Rb2KIrO6 (Fm-3m)

This crystal was derived from Rb2NaIrO6 (Fm-3m) by replacing Na by K.

VASP relaxed the cell in r2SCAN, with PBE PAW potentials (O, K_sv, Rb_sv, Ir), a 520 eV cutoff, Gaussian smearing of 0.02 eV. That geometry also served for G0W0@r2SCAN (VASP). A copy was also relaxed with PBEsol (VASP).

Computing times, on virtual CPUs of a shared Intel Xeon server
Method | k-points | One run
r2SCAN (VASP) | 6×6×6 | 4.8 min on 1 CPU
PBEsol (VASP) | 6×6×6 | 1.8 min on 1 CPU
MS0 (VASP) | 6×6×6 | 3.8 min on 1 CPU
HSE06 (VASP) | 3×3×3 | 11 min on 8 CPUs
SCAN0 (VASP) | 3×3×3 | 4.6 min on 8 CPUs
G0W0@r2SCAN (VASP) | 4×4×4 | 11 min on 16 CPUs
evGW0@PBEsol (VASP) | 2×2×2 | 5.1 min on 6 CPUs
One run is the wall time to compute the 10-atom cell from scratch, at fixed geometry with those k-points, plus any analysis of its bands, orbitals and charges, which differs between methods. Semilocal runs correct the energies, forces and stresses of HSE06 (VASP) for a coarse k-mesh, and a single run's time leaves them out.

The G0W0@r2SCAN gap is rough, as its basis and k-mesh aren't fully converged. Spin-orbit coupling is left out of the properties listed below, though the crystal holds Ir. Optical values are for the mean permittivity over polarisations, from direct transitions, broadened by 0.1 eV or more, and lack excitons, local fields and phonons. They have a k-mesh of their own (10×10×10), which can leave them a few per cent off. For G0W0@r2SCAN they come from the transitions of r2SCAN, all moved by the difference between the direct gaps, which can jump by a few tenths of an eV where that gap changes its k-point or its bands. The onset of absorption is not the band gap. In tests on known crystals, it was typically 23% too low in PBEsol and 8% too low in r2SCAN.

{"space_group": "Fm-3m (No. 225)", "abc_angstrom": [8.86, 8.86, 8.86], "angles": [90, 90, 90], "sites": [["O", "24e", 0, 0, 0.2914], ["K", "4a", 0, 0, 0], ["Rb", "8c", 0.25, 0.25, 0.25], ["Ir", "4b", 0, 0, 0.5]]}

Property | r2SCAN | G0W0@r2SCAN | PBEsol
Band gap (eV) | 0.55 | 2.03 | 0.39
Formation energy (eV/atom) | −1.094 | n/a | −1.060
Volume per atom (Å³) | 17.39 | n/a | 17.22
Onset of strong absorption (10 per μm), in eV | 1.49 | 2.86 | 1.35

In r2SCAN the gap is nearly direct; the valence edge is mainly O p; the conduction edge is mainly Ir d and O p. The self-consistent evGW0@PBEsol in the program VASP gives a band gap of 2.19 eV. The hybrid HSE06 in the program VASP disagrees on the formation energy, giving −0.766 eV/atom. The Bethe-Salpeter method G0W0+BSE in the program VASP has no result, as its attraction between an electron and a hole came out nearly as large as the gap, or larger.

At 0 K, PBEsol finds it unstable, with imaginary vibration at the zone centre (down to 52i cm⁻¹).